Orthorhombic Pr3CoGa8Sn2 from first principles

The starting structure is that of Ce3NiGa10 (Pmmm), with Ce replaced by Pr, Ni replaced by Co, and the Ga on one of its sites replaced by Sn.

VASP relaxed the atoms and the lattice in PBE, with PBE PAW potentials (Co, Ga_d, Sn_d, Pr_3), a 520 eV cutoff, Gaussian smearing of 0.1 eV and 6×6×2 k-points along the computed cell's own vectors. The spins are collinear and spin–orbit coupling is left out, so no moment has an orbital part. An atom's moment is the part within a sphere round it, so the atoms' moments needn't add up to the cell's.

Computing times, on virtual CPUs of a shared server
Method | k-points | Work | Runs | Total CPU time
PBE (VASP) | 6×6×2 | 1 cell of 14 atoms, relaxed | 7 | 16 h
A total includes any relaxation, mostly from another method's geometry, and further runs for band edges, spin states, other properties or references, whose cells and meshes can differ.

The 4f electrons of Pr are frozen in the core, as in Pr³⁺, so no computed moment includes theirs. By Hund's rules the free ion has 3.2 μB, from spin and orbit together, and a crystal's field can lower that. The PBE formation energy is against the pure elements, each relaxed by the same method, and has no fitted corrections. In a test on known compounds, such values lay typically 0.05 eV per atom from measured enthalpies, and over 0.18 in one case of ten. It doesn't show whether the crystal is stable against other compounds.

Property | Method and value
Net spin moment of the 14-atom cell, without the 4f electrons of Pr | PBE gives 0.00 μB
Formation energy | PBE gives −0.467 eV/atom
Volume | PBE gives 21.63 Å³ per atom

In PBE the state given has no atom with a moment of 0.1 μB or more, and no gap or one of under 0.1 eV. Its spins started with sizes of 2.5 μB on Co. The crystal was first relaxed from a start with parallel spins, and two other patterns of signs were then tried at that geometry. Both ended with much the same moments as the first. An order that wasn't tried may lie lower. The relaxation kept the symmetry of the atoms and their starting spins. Any distortions of under 0.02 Å were then averaged out.

The crystal is orthorhombic (Pmmm). Its 14-atom cell in extended XYZ format, in Å:
14
Lattice="4.4182 0 0 0 4.3338 0 0 0 15.8182" pbc="T T T"
Co 0 0 0
Ga 2.209 2.167 3.09
Ga 2.209 2.167 12.728
Ga 2.209 2.167 5.518
Ga 2.209 2.167 10.3
Ga 2.209 0 6.679
Ga 2.209 0 9.139
Ga 2.209 0 1.329
Ga 2.209 0 14.489
Sn 0 2.167 1.466
Sn 0 2.167 14.352
Pr 0 2.167 7.909
Pr 0 0 4.091
Pr 0 0 11.727

Spin moments in μB, without the 4f electrons of Pr, in the same order of atoms:
PBE: 0.00 0.00 0.00 0.00 0.00 0.00 0.00 0.00 0.00 0.00 0.00 0.00 0.00 0.00